Zr8MoWGe6 (I-42m)

This crystal was modelled from Nb4MoGe3 (I4/mcm) by replacing Nb by Zr, then replacing 50% of the Mo by W in an ordered pattern.

Method
r2SCAN: meta-GGA DFT, gave the structure
HSE06: hybrid DFT, relaxed for itself
PBEsol: plane-wave DFT, relaxed for itself

Computing times, on virtual CPUs of a shared AMD EPYC server
Method | k-points | One run
r2SCAN | 6×6×6 | 2.5 min on 1 CPU
PBEsol | 6×6×6 | 1.8 min on 1 CPU
r2SCAN+rVV10 | 6×6×6 | 1.7 min on 2 CPUs
HSE06 | 6×6×6 | 5.2 min on 16 CPUs
One run is the wall time to compute the 16-atom cell from scratch, at fixed geometry with those k-points, plus any analysis of its bands, orbitals and charges, which differs between methods.

HSE06 tends to make a metal's bands too wide and its moments too large, so a GGA is often nearer to measurement. The density of states is a broadened average over interpolated bands, and can be 20% or more from the value at the Fermi level itself.

Structure
The crystal is tetragonal (I-42m). Its primitive cell in POSCAR format:
Zr8MoWGe6
1.0
-5.2736 5.2736 2.6552
5.2736 -5.2736 2.6552
5.2736 5.2736 -2.6552
Ge Zr W Mo
6 8 1 1
Direct
0.75 0.75 0
0.25 0.25 0
0.1555 0.6555 0.8102
0.8453 0.3453 0.1898
0.6547 0.8445 0.5
0.3445 0.1547 0.5
0.7206 0.5799 0.3
0.2799 0.4205 0.7
0.5795 0.2794 0.8594
0.4201 0.7201 0.1406
0.7794 0.0795 0.8594
0.2201 0.9201 0.1406
0.9205 0.7799 0.7
0.0799 0.2206 0.3
0.25 0.75 0.5
0.75 0.25 0.5

Properties
Formation energy (eV/atom): r2SCAN gives −0.740, HSE06 gives −0.770, PBEsol gives −0.759
Volume per atom (Å³): r2SCAN gives 18.46, HSE06 gives 18.29, PBEsol gives 18.00
Bulk modulus (GPa): r2SCAN gives 150, PBEsol gives 154
Density of states within 0.4 eV of E_F (states/eV per atom): r2SCAN gives 0.54, HSE06 gives 0.40, PBEsol gives 0.61
Shear modulus (GPa): r2SCAN gives 78, PBEsol gives 78
Debye temperature from elasticity (K): r2SCAN gives 388, PBEsol gives 388

It has no band gap in r2SCAN, and the states at the Fermi level are mainly Zr d. It has none in HSE06 either.

Stability
At 0 K, PBEsol finds no imaginary vibration at the zone centre.